LiBaSb (P-6m2)

LiBaSb was built from LiBaAs (P-6m2) by replacing As by Sb.

We optimised the atoms and lattice with plane-wave PBEsol in VASP, keeping the symmetry. We then ran G0W0@PBE (ABINIT) on the result. For comparison we relaxed it with the machine-learned potential PET-MAD-S 1.6 and r2SCAN (GPAW).

Computing times, on virtual CPUs of a shared Intel Xeon server
Method | k-points | One run
PBEsol (VASP) | 8×8×7 | not given
r2SCAN (GPAW) | 8×8×7 | 78 s on 2 CPUs
HSE06@PBE (GPAW) | 4×4×4 | 50 s on 2 CPUs
G0W0@PBE (ABINIT) | 4×4×3 | not given
PET-MAD-S 1.6 | n/a | under 1 s on 1 CPU
One run is the wall time to compute the 3-atom cell from scratch, at fixed geometry with those k-points, plus any analysis of its bands, orbitals and charges, which differs between methods.

The G0W0@PBE gap is rough, as its k-mesh is coarse. Spin-orbit coupling is left out of the properties listed below, though the crystal holds Sb.

Property | Method and value
Band gap (eV) | PBEsol gives 0.58, G0W0@PBE gives 1.12, r2SCAN gives 1.03
Formation energy (eV/atom) | PBEsol gives −0.920, PET-MAD-S 1.6 gives −1.100, r2SCAN gives −1.085
Volume per atom (Å³) | PBEsol gives 30.82, PET-MAD-S 1.6 gives 32.20, r2SCAN gives 32.33
Bulk modulus (GPa) | PBEsol gives 32, PET-MAD-S 1.6 gives 30
Harmonic-mean electron mass (m_e) | PBEsol gives 0.138
Harmonic-mean hole mass (m_e) | PBEsol gives 0.15, r2SCAN gives 0.22
Shear modulus (GPa) | PBEsol gives 22, PET-MAD-S 1.6 gives 22
Debye temperature from elasticity (K) | PBEsol gives 225, PET-MAD-S 1.6 gives 224

In PBEsol the gap is direct; the valence edge is mainly Sb p; the conduction edge is mainly Ba d and Sb s.

At 0 K, PBEsol finds no imaginary vibration at the zone centre.

{"space_group": "P-6m2 (No. 187)", "abc_angstrom": [4.762, 4.762, 4.709], "angles": [90, 90, 120], "sites": [["Li", "1d", 0.3333, 0.6667, 0.5], ["Sb", "1f", 0.6667, 0.3333, 0.5], ["Ba", "1a", 0, 0, 0]]}